Relaxed structures: AgCu2Bi4

Hydrostatic pressure was applied to AgCu2Bi4. The atoms and the lattice relaxed at each pressure.

AgCu2Bi4 (R-3m), at 1.5 GPa, relaxed in r2SCAN:
{"group": "R-3m", "cell": {"a": 4.515, "c": 28.688}, "sites": [["Ag", "3a", 0, 0, 0], ["Bi", "6c", 0, 0, 0.2024], ["Bi", "6c", 0, 0, 0.3847], ["Cu", "6c", 0, 0, 0.0944]]}

AgCu2Bi4 (R-3m), at 1.5 GPa, relaxed in PBEsol:
{"group": "R-3m", "cell": {"a": 4.537, "c": 27.595}, "sites": [["Ag", "3a", 0, 0, 0], ["Bi", "6c", 0, 0, 0.2027], ["Bi", "6c", 0, 0, 0.3832], ["Cu", "6c", 0, 0, 0.0963]]}

AgCu2Bi4 (R-3m), at 1.5 GPa, relaxed in HSE06:
{"group": "R-3m", "cell": {"a": 4.58, "c": 27.922}, "sites": [["Ag", "3a", 0, 0, 0], ["Bi", "6c", 0, 0, 0.2018], ["Bi", "6c", 0, 0, 0.3836], ["Cu", "6c", 0, 0, 0.0962]]}

AgCu2Bi4 (R-3m), at 3 GPa, relaxed in r2SCAN:
{"group": "R-3m", "cell": {"a": 4.5, "c": 28.319}, "sites": [["Ag", "3a", 0, 0, 0], ["Bi", "6c", 0, 0, 0.2024], ["Bi", "6c", 0, 0, 0.3843], ["Cu", "6c", 0, 0, 0.0949]]}

AgCu2Bi4 (R-3m), at 3 GPa, relaxed in PBEsol:
{"group": "R-3m", "cell": {"a": 4.514, "c": 27.387}, "sites": [["Ag", "3a", 0, 0, 0], ["Bi", "6c", 0, 0, 0.2027], ["Bi", "6c", 0, 0, 0.3831], ["Cu", "6c", 0, 0, 0.0964]]}

AgCu2Bi4 (R-3m), at 3 GPa, relaxed in HSE06:
{"group": "R-3m", "cell": {"a": 4.553, "c": 27.705}, "sites": [["Ag", "3a", 0, 0, 0], ["Bi", "6c", 0, 0, 0.2019], ["Bi", "6c", 0, 0, 0.3834], ["Cu", "6c", 0, 0, 0.0964]]}

AgCu2Bi4 (R-3m), at 6 GPa, relaxed in r2SCAN:
{"group": "R-3m", "cell": {"a": 4.465, "c": 27.8}, "sites": [["Ag", "3a", 0, 0, 0], ["Bi", "6c", 0, 0, 0.2024], ["Bi", "6c", 0, 0, 0.3838], ["Cu", "6c", 0, 0, 0.0956]]}

AgCu2Bi4 (R-3m), at 6 GPa, relaxed in PBEsol:
{"group": "R-3m", "cell": {"a": 4.472, "c": 27.03}, "sites": [["Ag", "3a", 0, 0, 0], ["Bi", "6c", 0, 0, 0.2028], ["Bi", "6c", 0, 0, 0.3828], ["Cu", "6c", 0, 0, 0.0967]]}

AgCu2Bi4 (R-3m), at 6 GPa, relaxed in HSE06:
{"group": "R-3m", "cell": {"a": 4.505, "c": 27.336}, "sites": [["Ag", "3a", 0, 0, 0], ["Bi", "6c", 0, 0, 0.202], ["Bi", "6c", 0, 0, 0.3831], ["Cu", "6c", 0, 0, 0.0966]]}
